Relaxed structures: TaNbC

In TaNbC, every Nb atom was replaced by Ti or V. Each began in the structure of TaNbC, and the atoms and the lattice relaxed within its symmetry.

TaNbC (P-3m1), relaxed in r2SCAN (VASP):
{"group": "P-3m1", "cell": {"a": 3.123, "c": 9.926}, "sites": [["C", "1a", 0, 0, 0], ["C", "1b", 0, 0, 0.5], ["Nb", "2d", "1/3", "2/3", 0.6259], ["Ta", "2d", "1/3", "2/3", 0.1261]]}

TaNbC (P-3m1), relaxed in PBEsol (VASP):
{"group": "P-3m1", "cell": {"a": 3.103, "c": 9.869}, "sites": [["C", "1a", 0, 0, 0], ["C", "1b", 0, 0, 0.5], ["Nb", "2d", "1/3", "2/3", 0.6255], ["Ta", "2d", "1/3", "2/3", 0.1262]]}

TaNbC (P-3m1), relaxed in SCAN (VASP):
{"group": "P-3m1", "cell": {"a": 3.119, "c": 9.898}, "sites": [["C", "1a", 0, 0, 0], ["C", "1b", 0, 0, 0.5], ["Nb", "2d", "1/3", "2/3", 0.6273], ["Ta", "2d", "1/3", "2/3", 0.1253]]}

TaTiC (P-3m1), relaxed in PBEsol (VASP):
{"group": "P-3m1", "cell": {"a": 3.057, "c": 9.781}, "sites": [["C", "1a", 0, 0, 0], ["C", "1b", 0, 0, 0.5], ["Ta", "2d", "1/3", "2/3", 0.129], ["Ti", "2d", "1/3", "2/3", 0.6203]]}

TaTiC (P-3m1), relaxed in SCAN (VASP):
{"group": "P-3m1", "cell": {"a": 3.067, "c": 9.798}, "sites": [["C", "1a", 0, 0, 0], ["C", "1b", 0, 0, 0.5], ["Ta", "2d", "1/3", "2/3", 0.1287], ["Ti", "2d", "1/3", "2/3", 0.6214]]}

TaVC (P-3m1), relaxed in PBEsol (VASP):
{"group": "P-3m1", "cell": {"a": 3.006, "c": 9.361}, "sites": [["C", "1a", 0, 0, 0], ["C", "1b", 0, 0, 0.5], ["Ta", "2d", "1/3", "2/3", 0.1365], ["V", "2d", "1/3", "2/3", 0.6151]]}

TaVC (P-3m1), relaxed in SCAN (VASP):
{"group": "P-3m1", "cell": {"a": 3.008, "c": 9.375}, "sites": [["C", "1a", 0, 0, 0], ["C", "1b", 0, 0, 0.5], ["Ta", "2d", "1/3", "2/3", 0.1363], ["V", "2d", "1/3", "2/3", 0.6177]]}

TaVC (P-3m1), held on the lattice of TaNbC, relaxed in r2SCAN (VASP):
{"group": "P-3m1", "cell": {"a": 3.124, "c": 9.917}, "sites": [["C", "1a", 0, 0, 0], ["C", "1b", 0, 0, 0.5], ["Ta", "2d", "1/3", "2/3", 0.1305], ["V", "2d", "1/3", "2/3", 0.6111]]}

TaVC (P-3m1), held on the lattice of TaNbC, relaxed in PBEsol (VASP):
{"group": "P-3m1", "cell": {"a": 3.104, "c": 9.868}, "sites": [["C", "1a", 0, 0, 0], ["C", "1b", 0, 0, 0.5], ["Ta", "2d", "1/3", "2/3", 0.1302], ["V", "2d", "1/3", "2/3", 0.6097]]}

TaVC (P-3m1), held on the lattice of TaNbC, relaxed in SCAN (VASP):
{"group": "P-3m1", "cell": {"a": 3.121, "c": 9.888}, "sites": [["C", "1a", 0, 0, 0], ["C", "1b", 0, 0, 0.5], ["Ta", "2d", "1/3", "2/3", 0.13], ["V", "2d", "1/3", "2/3", 0.6121]]}
